Relaxed structures: MnNi2Ge

A uniaxial stress strained MnNi2Ge along [001]. Positive strain is tensile. Indices refer to the conventional cell of the ordered crystal (Fm-3m). The atoms and the rest of the lattice relaxed, so that the only stress is the imposed one.

MnNi2Ge (Fm-3m), -3% uniaxial strain along [001], spin-polarized, relaxed in PBEsol (Quantum ESPRESSO):
{"group": "I4/mmm", "cell": {"a": 4.102, "c": 5.544}, "sites": [["Ge", "2a", 0, 0, 0], ["Mn", "2b", 0, 0, 0.5], ["Ni", "4d", 0, 0.5, 0.25]]}

MnNi2Ge (Fm-3m), -1.5% uniaxial strain along [001], spin-polarized, relaxed in PBEsol (Quantum ESPRESSO):
{"group": "I4/mmm", "cell": {"a": 4.072, "c": 5.629}, "sites": [["Ge", "2a", 0, 0, 0], ["Mn", "2b", 0, 0, 0.5], ["Ni", "4d", 0, 0.5, 0.25]]}

MnNi2Ge (Fm-3m), +1.5% uniaxial strain along [001], spin-polarized, relaxed in PBEsol (Quantum ESPRESSO):
{"group": "I4/mmm", "cell": {"a": 4.011, "c": 5.801}, "sites": [["Ge", "2a", 0, 0, 0], ["Mn", "2b", 0, 0, 0.5], ["Ni", "4d", 0, 0.5, 0.25]]}

MnNi2Ge (Fm-3m), +3% uniaxial strain along [001], spin-polarized, relaxed in PBEsol (Quantum ESPRESSO):
{"group": "I4/mmm", "cell": {"a": 3.981, "c": 5.887}, "sites": [["Ge", "2a", 0, 0, 0], ["Mn", "2b", 0, 0, 0.5], ["Ni", "4d", 0, 0.5, 0.25]]}

MnNi2Ge (Fm-3m), +3% uniaxial strain along [001], other dimensions held, spin-polarized, relaxed in PBEsol (Quantum ESPRESSO):
{"group": "I4/mmm", "cell": {"a": 4.041, "c": 5.887}, "sites": [["Ge", "2a", 0, 0, 0], ["Mn", "2b", 0, 0, 0.5], ["Ni", "4d", 0, 0.5, 0.25]]}
